Relaxed structures: Hf2RuPdBi2

In Hf2RuPdBi2, every Bi atom was replaced by P or As. Each began in the structure of Hf2RuPdBi2, and the atoms and the lattice relaxed within its symmetry.

Hf2RuPdBi2 (I-42d), relaxed in HSE06 (VASP):
{"group": "I-42d", "cell": {"a": 6.392, "c": 12.732}, "sites": [["Bi", "8d", 0.2487, 0.25, 0.125], ["Hf", "8d", 0.239, 0.75, 0.125], ["Pd", "4b", 0, 0, 0.5], ["Ru", "4a", 0, 0, 0]]}

Hf2RuPdBi2 (I-42d), relaxed in r2SCAN (VASP):
{"group": "I-42d", "cell": {"a": 6.42, "c": 12.787}, "sites": [["Bi", "8d", 0.2484, 0.25, 0.125], ["Hf", "8d", 0.2401, 0.75, 0.125], ["Pd", "4b", 0, 0, 0.5], ["Ru", "4a", 0, 0, 0]]}

Hf2RuPdP2 (I-42d), relaxed in PBEsol (VASP):
{"group": "I-42d", "cell": {"a": 5.936, "c": 11.763}, "sites": [["Hf", "8d", 0.2492, 0.75, 0.125], ["P", "8d", 0.2355, 0.25, 0.125], ["Pd", "4b", 0, 0, 0.5], ["Ru", "4a", 0, 0, 0]]}

Hf2RuPdP2 (I-42d), relaxed in r2SCAN (VASP):
{"group": "I-42d", "cell": {"a": 5.971, "c": 11.831}, "sites": [["Hf", "8d", 0.2483, 0.75, 0.125], ["P", "8d", 0.2357, 0.25, 0.125], ["Pd", "4b", 0, 0, 0.5], ["Ru", "4a", 0, 0, 0]]}

Hf2RuPdAs2 (I-42d), relaxed in PBEsol (VASP):
{"group": "I-42d", "cell": {"a": 6.049, "c": 12.02}, "sites": [["As", "8d", 0.2404, 0.25, 0.125], ["Hf", "8d", 0.2467, 0.75, 0.125], ["Pd", "4b", 0, 0, 0.5], ["Ru", "4a", 0, 0, 0]]}

Hf2RuPdAs2 (I-42d), relaxed in r2SCAN (VASP):
{"group": "I-42d", "cell": {"a": 6.082, "c": 12.085}, "sites": [["As", "8d", 0.2407, 0.25, 0.125], ["Hf", "8d", 0.2459, 0.75, 0.125], ["Pd", "4b", 0, 0, 0.5], ["Ru", "4a", 0, 0, 0]]}
